Relaxed structures: V3Te2

In V3Te2, a fraction x of the Te atoms was replaced by Se. Every composition used one cell of 10 atoms with 4 of these sites, and the atoms and the lattice relaxed.

V3Te2 (Fmmm), relaxed in r2SCAN+D3(BJ) (VASP):
{"group": "Fmmm", "cell": {"a": 4.622, "b": 4.623, "c": 17.717}, "sites": [["Te", "8i", 0, 0, 0.1578], ["V", "4a", 0, 0, 0], ["V", "8i", 0, 0, 0.4269]]}

V3Te2 (started in Fmmm), relaxed in rev-vdW-DF2 (VASP) (doubtful: it relaxed to a cell whose proportions differ from the given one's by over 8%):
{"group": "I4/mmm", "cell": {"a": 3.283, "c": 17.79}, "sites": [["Te", "4e", 0, 0, 0.1579], ["V", "2a", 0, 0, 0], ["V", "4e", 0, 0, 0.4279]]}

V6Te3Se (Amm2), relaxed in rev-vdW-DF2 (VASP) (doubtful: it relaxed to a cell whose proportions differ from the given one's by over 8%):
{"group": "Amm2", "cell": {"a": 4.586, "b": 4.586, "c": 17.722}, "sites": [["Se", "2a", 0, 0, 0.8568], ["Te", "2a", 0, 0, 0.1594], ["Te", "2b", 0.5, 0, 0.336], ["Te", "2b", 0.5, 0, 0.659], ["V", "2a", 0, 0, 0.0008], ["V", "2a", 0, 0, 0.4232], ["V", "2a", 0, 0, 0.5719], ["V", "2b", 0.5, 0, 0.0714], ["V", "2b", 0.5, 0, 0.4982], ["V", "2b", 0.5, 0, 0.9233]]}

V6TeSe3 (Amm2), relaxed in rev-vdW-DF2 (VASP) (doubtful: it relaxed to a cell whose proportions differ from the given one's by over 8%):
{"group": "Amm2", "cell": {"a": 4.508, "b": 4.508, "c": 16.94}, "sites": [["Se", "2a", 0, 0, 0.1538], ["Se", "2b", 0.5, 0, 0.3516], ["Se", "2b", 0.5, 0, 0.655], ["Te", "2a", 0, 0, 0.8288], ["V", "2a", 0, 0, 0.4213], ["V", "2a", 0, 0, 0.583], ["V", "2a", 0, 0, 0.9994], ["V", "2b", 0.5, 0, 0.0834], ["V", "2b", 0.5, 0, 0.5023], ["V", "2b", 0.5, 0, 0.9213]]}

V3Se2 (I4/mmm), relaxed in r2SCAN+D3(BJ) (VASP):
{"group": "I4/mmm", "cell": {"a": 3.153, "c": 16.222}, "sites": [["Se", "4e", 0, 0, 0.1595], ["V", "2a", 0, 0, 0], ["V", "4e", 0, 0, 0.4132]]}

V3Se2 (I4/mmm), relaxed in rev-vdW-DF2 (VASP) (doubtful: it relaxed to a cell whose proportions differ from the given one's by over 8%):
{"group": "I4/mmm", "cell": {"a": 3.163, "c": 16.353}, "sites": [["Se", "4e", 0, 0, 0.1592], ["V", "2a", 0, 0, 0], ["V", "4e", 0, 0, 0.4147]]}
